Crystal record: BaNiSO (Cmcm)

This crystal was derived from BaCoSO (Cmcm) by replacing Co by Mn, then replacing Mn by Ni.

Method
Structure relaxed by PBEsol in a DFT program. Relaxed separately: the hybrid HSE06, the machine-learned potential CHGNet 0.3.0 and r2SCAN.

Computing times, on virtual CPUs of a shared AMD EPYC server
Method | k-points | One run
PBEsol | 6×5×5 | 1.8 min on 1 CPU
r2SCAN | 6×5×5 | 1.8 min on 1 CPU
HSE06 | 6×5×5 | 92 s on 8 CPUs
CHGNet 0.3.0 | n/a | under 1 s on 1 CPU
PBEsol+DMFT (w2dynamics) | 10×6×10 | not given
One run is the wall time to compute the 16-atom cell from scratch, at fixed geometry with those k-points, plus any analysis of its bands, orbitals and charges, which differs between methods. DMFT's k-points and times are for primitive cells, which can have fewer atoms, and one run covers its bands and all the iterations of its loop.

The properties listed below are for a state with no moment on Ni. The formation energy's elemental references include the S8 molecule. HSE06 tends to make a metal's bands too wide and its moments too large, so a GGA is often nearer to measurement. The density of states is a broadened average over interpolated bands, and can be 20% or more from the value at the Fermi level itself.

Structure
data_BaNiSO
_symmetry_space_group_name_H-M 'Cmcm'
_symmetry_Int_Tables_number 63
_cell_length_a 3.881
_cell_length_b 12.159
_cell_length_c 6.01
_cell_angle_alpha 90
_cell_angle_beta 90
_cell_angle_gamma 90
loop_
_atom_site_label
_atom_site_fract_x
_atom_site_fract_y
_atom_site_fract_z
O1 0 0 0
S1 0 0.3218 0.25
Ni1 0 0.0981 0.75
Ba1 0 0.6088 0.25

Properties
Property | PBEsol | HSE06 | CHGNet 0.3.0 | r2SCAN
Formation energy (eV/atom) | −1.523 | −1.416 | n/a | −1.643
Volume per atom (Å³) | 17.72 | 18.70 | 19.37 | 18.46
Bulk modulus (GPa) | n/a | n/a | 41 | 70
Density of states within 0.4 eV of E_F (states/eV per atom) | 0.71 | 0.29 | n/a | 0.62
Shear modulus (GPa) | n/a | n/a | 13 | 36
Debye temperature from elasticity (K) | n/a | n/a | 199 | 320

It has no band gap in PBEsol. It has none in HSE06 either. Dynamical mean-field theory (PBEsol+DMFT in w2dynamics; U = 8.9 eV and J = 0.93 eV on Ni d; a static U of 8 eV on O p and 3 eV on S p) describes the paramagnet at 600 K. Such results depend on U and J, and a gap is typically 0.6 eV off. The paramagnet is an insulator, whose states are 52% Ni d just below the gap and 80% just above. It has a gap of about 2.0 eV and unscreened d moments of up to 1.8 μB.

Stability
At 0 K, PBEsol finds no imaginary vibration at the zone centre, though CHGNet 0.3.0 finds it unstable, with imaginary vibration at the zone centre (down to 206i cm⁻¹).